Computed properties of Rb2TaF4 (Fmmm)

Rb2TaF4 was derived from Rb2VF4 (I4/mmm) by replacing V by Ta.

Method
We optimised the atoms and lattice with plane-wave r2SCAN in our DFT code, keeping the symmetry. For comparison we relaxed it with the hybrid HSE06 (our DFT code) and PBEsol (our DFT code).

Computing times, on virtual CPUs of a shared AMD EPYC server
Method | k-points | One run
r2SCAN (our DFT code) | 9×8×9 | 97 s on 2 CPUs
PBEsol (our DFT code) | 9×8×9 | 2 min on 1 CPU
r2SCAN+D3(BJ) (our DFT code) | 9×8×9 | 93 s on 6 CPUs
HSE06 (our DFT code) | 9×8×9 | 1.7 min on 16 CPUs
HSE06 (VASP) | 5×5×5 | not given
One run is the wall time to compute the 14-atom cell from scratch, at fixed geometry with those k-points, plus any analysis of its bands, orbitals and charges, which differs between methods.

A machine-learned potential finds that this structure, once disturbed, distorts and gains at least 16 meV per atom. HSE06 tends to make a metal's bands too wide and its moments too large, so a GGA is often nearer to measurement. The density of states is a broadened average over interpolated bands, and can be 20% or more from the value at the Fermi level itself. The k-mesh alone changes the proportions of a cell here by 12.9%, so axial ratios and single lattice constants are uncertain by about that much.

Structure
The crystal is orthorhombic (Fmmm). Its 14-atom cell in fractional coordinates:
a, b, c = 6.496, 5.652, 7.835 Å; α, β, γ = 90°, 114.49°, 90°
F 0.75 0.25 0
F 0.75 0.75 0
F 0.1501 0 0.3002
F 0.8499 0 0.6998
F 0.25 0.75 0
F 0.25 0.25 0
F 0.6501 0.5 0.3002
F 0.3499 0.5 0.6998
Ta 0 0 0
Ta 0.5 0.5 0
Rb 0.352 0 0.704
Rb 0.648 0 0.296
Rb 0.852 0.5 0.704
Rb 0.148 0.5 0.296

Properties
Method | Formation energy (eV/atom) | Volume per atom (Å³) | Density of states within 0.4 eV of E_F (states/eV per atom)
r2SCAN | −2.271 | 18.70 | 0.76
HSE06 | −2.078 | 19.23 | 0.33
PBEsol | −2.081 | 18.60 | 0.75

It has no band gap in r2SCAN, and the states at the Fermi level are mainly Ta d. It has none in HSE06 either. The hybrid HISS in our DFT code has no result, as its relaxation didn't settle in 14 steps.

Stability
At 0 K, r2SCAN finds it unstable, with imaginary vibration at the zone centre (down to 200i cm⁻¹).